Monoclinic Ca2Pd2InSn3 from first principles

Ca2Pd2InSn3 was derived from CaPdSn2 (Cmcm) by replacing 25% of the Sn by Ge in an ordered pattern, then replacing Ge by In.

Structure relaxed by r2SCAN in the program VASP. Relaxed separately: PBEsol (VASP) and the machine-learned potential PET-OMat-S.

Computing times, on virtual CPUs of a shared Intel Xeon server
Method | k-points | One run
r2SCAN (VASP) | 10×10×6 | 3.4 min on 16 CPUs
PBEsol (VASP) | 10×10×6 | 2.9 min on 6 CPUs
PET-OMat-S | n/a | under 1 s on 1 CPU
One run is the wall time to compute the 8-atom cell from scratch, at fixed geometry with those k-points, plus any analysis of its bands, orbitals and charges, which differs between methods.

The density of states is a broadened average over interpolated bands, and can be 20% or more from the value at the Fermi level itself.

Property | Method and value
Formation energy (eV/atom) | r2SCAN gives −0.701, PBEsol gives −0.711, PET-OMat-S gives −0.666
Volume per atom (Å³) | r2SCAN gives 23.03, PBEsol gives 22.41, PET-OMat-S gives 23.63
Bulk modulus (GPa) | PET-OMat-S gives 56
Density of states at E_F (states/eV per atom) | r2SCAN gives 0.36, PBEsol gives 0.38

It has no band gap in r2SCAN.

At 0 K, PET-OMat-S finds no imaginary vibration in a supercell of 64 atoms.

The crystal is monoclinic (Cm). Its primitive cell in extended XYZ format, in Å:
8
Lattice="2.2521 -5.5084 0.0326 2.2521 5.5084 -0.0326 0 -0.0484 7.4275" pbc="T T T"
Ca 2.252 -4.741 1.881
Ca 2.252 4.695 5.529
Pd 2.252 3.218 1.887
Pd 2.252 -3.283 5.554
In 2.252 -1.559 0.363
Sn 2.252 1.541 7.075
Sn 2.252 1.491 4.06
Sn 2.252 -1.554 3.36